Relaxed structures: Ni3In2PBr

Biaxial strain was applied to Ni3In2PBr in the (0001) plane. Positive strain is tensile. The atoms and the rest of the lattice relaxed, so that the only stress is the imposed one.

Ni3In2PBr (R3m), -2% biaxial strain in the (0001) plane, relaxed in PBEsol (VASP):
{"group": "R3m", "cell": {"a": 5.254, "c": 13.996}, "sites": [["Br", "3a", 0, 0, 0.7118], ["In", "3a", 0, 0, 0.4858], ["In", "3a", 0, 0, 0.9998], ["Ni", "9b", 0.1685, 0.337, 0.8401], ["P", "3a", 0, 0, 0.2824]]}

Ni3In2PBr (R3m), -1% biaxial strain in the (0001) plane, relaxed in PBEsol (VASP):
{"group": "R3m", "cell": {"a": 5.307, "c": 13.887}, "sites": [["Br", "3a", 0, 0, 0.7123], ["In", "3a", 0, 0, 0.486], ["In", "3a", 0, 0, 0.9999], ["Ni", "9b", 0.1689, 0.3378, 0.8399], ["P", "3a", 0, 0, 0.282]]}

Ni3In2PBr (R3m), +1% biaxial strain in the (0001) plane, relaxed in PBEsol (VASP):
{"group": "R3m", "cell": {"a": 5.415, "c": 13.686}, "sites": [["Br", "3a", 0, 0, 0.2866], ["In", "3a", 0, 0, 0.5139], ["In", "3a", 0, 0, 0], ["Ni", "9b", 0.0063, 0.5031, 0.4936], ["P", "3a", 0, 0, 0.7187]]}

Ni3In2PBr (R3m), +2% biaxial strain in the (0001) plane, relaxed in PBEsol (VASP):
{"group": "R3m", "cell": {"a": 5.468, "c": 13.593}, "sites": [["Br", "3a", 0, 0, 0.714], ["In", "3a", 0, 0, 0.4861], ["In", "3a", 0, 0, 0], ["Ni", "9b", 0.1703, 0.3406, 0.8397], ["P", "3a", 0, 0, 0.2809]]}

Ni3In2PBr (R3m), +2% biaxial strain in the (0001) plane, other dimensions held, relaxed in PBEsol (VASP):
{"group": "R3m", "cell": {"a": 5.468, "c": 13.784}, "sites": [["Br", "3a", 0, 0, 0.715], ["In", "3a", 0, 0, 0.4862], ["In", "3a", 0, 0, 0.9994], ["Ni", "9b", 0.1704, 0.3408, 0.8398], ["P", "3a", 0, 0, 0.2801]]}
